Relaxed structures: PbSe

In PbSe, every Se atom was replaced by S or Te. Each began in the structure of PbSe, and the atoms and the lattice relaxed within its symmetry.

PbS (Fm-3m), held on the lattice of PbSe, relaxed in PBEsol (Quantum ESPRESSO):
{"group": "Fm-3m", "cell": {"a": 6.098}, "sites": [["Pb", "4a", 0, 0, 0], ["S", "4b", 0, 0, 0.5]]}
